Relaxed structures: IrRhZnGa

Biaxial strain was applied to IrRhZnGa in the (110) plane. Positive strain is tensile. The atoms and the rest of the lattice relaxed, so that the only stress is the imposed one.

IrRhZnGa (F-43m), relaxed in optB86b-vdW (VASP):
{"group": "F-43m", "cell": {"a": 6.02}, "sites": [["Ga", "4c", 0.25, 0.25, 0.25], ["Ir", "4b", 0, 0, 0.5], ["Rh", "4a", 0, 0, 0], ["Zn", "4d", 0.25, 0.25, 0.75]]}

IrRhZnGa (F-43m), relaxed in TM (VASP):
{"group": "F-43m", "cell": {"a": 5.989}, "sites": [["Ga", "4d", 0.25, 0.25, 0.75], ["Ir", "4b", 0, 0, 0.5], ["Rh", "4a", 0, 0, 0], ["Zn", "4c", 0.25, 0.25, 0.25]]}

IrRhZnGa (F-43m), -3% biaxial strain in the (110) plane, relaxed in r2SCAN (our DFT code):
{"group": "Imm2", "cell": {"a": 4.113, "b": 4.346, "c": 5.817}, "sites": [["Ga", "2b", 0, 0.5, 0.2509], ["Ir", "2a", 0, 0, 0.5007], ["Rh", "2a", 0, 0, 0.9993], ["Zn", "2b", 0, 0.5, 0.749]]}

IrRhZnGa (F-43m), -3% biaxial strain in the (110) plane, relaxed in PBEsol (our DFT code):
{"group": "Imm2", "cell": {"a": 4.1, "b": 4.332, "c": 5.798}, "sites": [["Ga", "2b", 0, 0.5, 0.251], ["Ir", "2a", 0, 0, 0.5007], ["Rh", "2a", 0, 0, 0.9993], ["Zn", "2b", 0, 0.5, 0.7491]]}

IrRhZnGa (F-43m), -3% biaxial strain in the (110) plane, relaxed in optB86b-vdW (VASP):
{"group": "Imm2", "cell": {"a": 4.129, "b": 4.364, "c": 5.839}, "sites": [["Ga", "2b", 0, 0.5, 0.251], ["Ir", "2a", 0, 0, 0.5008], ["Rh", "2a", 0, 0, 0.9992], ["Zn", "2b", 0, 0.5, 0.749]]}

IrRhZnGa (F-43m), -3% biaxial strain in the (110) plane, relaxed in r2SCAN+SOC (our DFT code):
{"group": "Imm2", "cell": {"a": 4.114, "b": 4.347, "c": 5.818}, "sites": [["Ga", "2b", 0, 0.5, 0.251], ["Ir", "2a", 0, 0, 0.5007], ["Rh", "2a", 0, 0, 0.9993], ["Zn", "2b", 0, 0.5, 0.7491]]}

IrRhZnGa (F-43m), -3% biaxial strain in the (110) plane, relaxed in HSE06 (our DFT code):
{"group": "Imm2", "cell": {"a": 4.113, "b": 4.339, "c": 5.816}, "sites": [["Ga", "2b", 0, 0.5, 0.2509], ["Ir", "2a", 0, 0, 0.5008], ["Rh", "2a", 0, 0, 0.9992], ["Zn", "2b", 0, 0.5, 0.7491]]}

IrRhZnGa (F-43m), -1.5% biaxial strain in the (110) plane, relaxed in r2SCAN (our DFT code):
{"group": "Imm2", "cell": {"a": 4.177, "b": 4.293, "c": 5.907}, "sites": [["Ga", "2b", 0, 0.5, 0.2504], ["Ir", "2a", 0, 0, 0.5005], ["Rh", "2a", 0, 0, 0.9995], ["Zn", "2b", 0, 0.5, 0.7495]]}

IrRhZnGa (F-43m), -1.5% biaxial strain in the (110) plane, relaxed in PBEsol (our DFT code):
{"group": "Imm2", "cell": {"a": 4.163, "b": 4.28, "c": 5.888}, "sites": [["Ga", "2b", 0, 0.5, 0.2505], ["Ir", "2a", 0, 0, 0.5004], ["Rh", "2a", 0, 0, 0.9995], ["Zn", "2b", 0, 0.5, 0.7495]]}

IrRhZnGa (F-43m), -1.5% biaxial strain in the (110) plane, relaxed in optB86b-vdW (VASP):
{"group": "Imm2", "cell": {"a": 4.193, "b": 4.31, "c": 5.929}, "sites": [["Ga", "2b", 0, 0.5, 0.7495], ["Ir", "2a", 0, 0, 0.4995], ["Rh", "2a", 0, 0, 0.0005], ["Zn", "2b", 0, 0.5, 0.2505]]}

IrRhZnGa (F-43m), -1.5% biaxial strain in the (110) plane, relaxed in r2SCAN+SOC (our DFT code):
{"group": "Imm2", "cell": {"a": 4.178, "b": 4.294, "c": 5.908}, "sites": [["Ga", "2b", 0, 0.5, 0.7495], ["Ir", "2a", 0, 0, 0.4995], ["Rh", "2a", 0, 0, 0.0005], ["Zn", "2b", 0, 0.5, 0.2505]]}

IrRhZnGa (F-43m), -1.5% biaxial strain in the (110) plane, relaxed in HSE06 (our DFT code):
{"group": "Imm2", "cell": {"a": 4.176, "b": 4.289, "c": 5.906}, "sites": [["Ga", "2b", 0, 0.5, 0.2504], ["Ir", "2a", 0, 0, 0.5005], ["Rh", "2a", 0, 0, 0.9995], ["Zn", "2b", 0, 0.5, 0.7496]]}

IrRhZnGa (F-43m), +1.5% biaxial strain in the (110) plane, relaxed in r2SCAN (our DFT code):
{"group": "Imm2", "cell": {"a": 4.188, "b": 4.304, "c": 6.087}, "sites": [["Ga", "2b", 0, 0.5, 0.2504], ["Ir", "2a", 0, 0, 0.5007], ["Rh", "2a", 0, 0, 0.9993], ["Zn", "2b", 0, 0.5, 0.7496]]}

IrRhZnGa (F-43m), +1.5% biaxial strain in the (110) plane, relaxed in PBEsol (our DFT code):
{"group": "Imm2", "cell": {"a": 4.174, "b": 4.29, "c": 6.067}, "sites": [["Ga", "2b", 0, 0.5, 0.2504], ["Ir", "2a", 0, 0, 0.5007], ["Rh", "2a", 0, 0, 0.9993], ["Zn", "2b", 0, 0.5, 0.7496]]}

IrRhZnGa (F-43m), +1.5% biaxial strain in the (110) plane, relaxed in optB86b-vdW (VASP):
{"group": "Imm2", "cell": {"a": 4.203, "b": 4.32, "c": 6.11}, "sites": [["Ga", "2b", 0, 0.5, 0.2505], ["Ir", "2a", 0, 0, 0.5008], ["Rh", "2a", 0, 0, 0.9992], ["Zn", "2b", 0, 0.5, 0.7496]]}

IrRhZnGa (F-43m), +1.5% biaxial strain in the (110) plane, relaxed in r2SCAN+SOC (our DFT code):
{"group": "Imm2", "cell": {"a": 4.188, "b": 4.305, "c": 6.088}, "sites": [["Ga", "2b", 0, 0.5, 0.2504], ["Ir", "2a", 0, 0, 0.5007], ["Rh", "2a", 0, 0, 0.9993], ["Zn", "2b", 0, 0.5, 0.7496]]}

IrRhZnGa (F-43m), +1.5% biaxial strain in the (110) plane, relaxed in HSE06 (our DFT code):
{"group": "Imm2", "cell": {"a": 4.191, "b": 4.304, "c": 6.086}, "sites": [["Ga", "2b", 0, 0.5, 0.7496], ["Ir", "2a", 0, 0, 0.4993], ["Rh", "2a", 0, 0, 0.0007], ["Zn", "2b", 0, 0.5, 0.2504]]}

IrRhZnGa (F-43m), +3% biaxial strain in the (110) plane, relaxed in r2SCAN (our DFT code):
{"group": "Imm2", "cell": {"a": 4.135, "b": 4.368, "c": 6.177}, "sites": [["Ga", "2b", 0, 0.5, 0.2508], ["Ir", "2a", 0, 0, 0.5016], ["Rh", "2a", 0, 0, 0.9984], ["Zn", "2b", 0, 0.5, 0.7492]]}

IrRhZnGa (F-43m), +3% biaxial strain in the (110) plane, relaxed in PBEsol (our DFT code):
{"group": "Imm2", "cell": {"a": 4.121, "b": 4.354, "c": 6.157}, "sites": [["Ga", "2b", 0, 0.5, 0.2508], ["Ir", "2a", 0, 0, 0.5016], ["Rh", "2a", 0, 0, 0.9983], ["Zn", "2b", 0, 0.5, 0.7492]]}

IrRhZnGa (F-43m), +3% biaxial strain in the (110) plane, relaxed in optB86b-vdW (VASP):
{"group": "Imm2", "cell": {"a": 4.149, "b": 4.384, "c": 6.2}, "sites": [["Ga", "2b", 0, 0.5, 0.2509], ["Ir", "2a", 0, 0, 0.5018], ["Rh", "2a", 0, 0, 0.9981], ["Zn", "2b", 0, 0.5, 0.7492]]}

IrRhZnGa (F-43m), +3% biaxial strain in the (110) plane, relaxed in TM (VASP):
{"group": "Imm2", "cell": {"a": 4.131, "b": 4.362, "c": 6.168}, "sites": [["Ga", "2b", 0, 0.5, 0.2502], ["Ir", "2a", 0, 0, 0.5014], ["Rh", "2a", 0, 0, 0.9986], ["Zn", "2b", 0, 0.5, 0.7499]]}

IrRhZnGa (F-43m), +3% biaxial strain in the (110) plane, relaxed in r2SCAN+SOC (our DFT code):
{"group": "Imm2", "cell": {"a": 4.135, "b": 4.368, "c": 6.178}, "sites": [["Ga", "2b", 0, 0.5, 0.7492], ["Ir", "2a", 0, 0, 0.4984], ["Rh", "2a", 0, 0, 0.0016], ["Zn", "2b", 0, 0.5, 0.2508]]}

IrRhZnGa (F-43m), +3% biaxial strain in the (110) plane, relaxed in HSE06 (our DFT code):
{"group": "Imm2", "cell": {"a": 4.141, "b": 4.367, "c": 6.176}, "sites": [["Ga", "2b", 0, 0.5, 0.2507], ["Ir", "2a", 0, 0, 0.5016], ["Rh", "2a", 0, 0, 0.9984], ["Zn", "2b", 0, 0.5, 0.7492]]}

IrRhZnGa (F-43m), +3% biaxial strain in the (110) plane, other dimensions held, relaxed in r2SCAN (our DFT code):
{"group": "Imm2", "cell": {"a": 4.24, "b": 4.368, "c": 6.177}, "sites": [["Ga", "2b", 0, 0.5, 0.2504], ["Ir", "2a", 0, 0, 0.501], ["Rh", "2a", 0, 0, 0.9991], ["Zn", "2b", 0, 0.5, 0.7496]]}

IrRhZnGa (F-43m), +3% biaxial strain in the (110) plane, other dimensions held, relaxed in PBEsol (our DFT code):
{"group": "Imm2", "cell": {"a": 4.227, "b": 4.354, "c": 6.157}, "sites": [["Ga", "2b", 0, 0.5, 0.2504], ["Ir", "2a", 0, 0, 0.501], ["Rh", "2a", 0, 0, 0.999], ["Zn", "2b", 0, 0.5, 0.7496]]}

IrRhZnGa (F-43m), +3% biaxial strain in the (110) plane, other dimensions held, relaxed in optB86b-vdW (VASP):
{"group": "Imm2", "cell": {"a": 4.257, "b": 4.384, "c": 6.2}, "sites": [["Ga", "2b", 0, 0.5, 0.2504], ["Ir", "2a", 0, 0, 0.5011], ["Rh", "2a", 0, 0, 0.9989], ["Zn", "2b", 0, 0.5, 0.7496]]}

IrRhZnGa (F-43m), +3% biaxial strain in the (110) plane, other dimensions held, relaxed in r2SCAN+SOC (our DFT code):
{"group": "Imm2", "cell": {"a": 4.241, "b": 4.368, "c": 6.178}, "sites": [["Ga", "2b", 0, 0.5, 0.7496], ["Ir", "2a", 0, 0, 0.499], ["Rh", "2a", 0, 0, 0.0009], ["Zn", "2b", 0, 0.5, 0.2504]]}

IrRhZnGa (F-43m), +3% biaxial strain in the (110) plane, other dimensions held, relaxed in HSE06 (our DFT code):
{"group": "Imm2", "cell": {"a": 4.24, "b": 4.367, "c": 6.176}, "sites": [["Ga", "2b", 0, 0.5, 0.2504], ["Ir", "2a", 0, 0, 0.501], ["Rh", "2a", 0, 0, 0.9991], ["Zn", "2b", 0, 0.5, 0.7496]]}
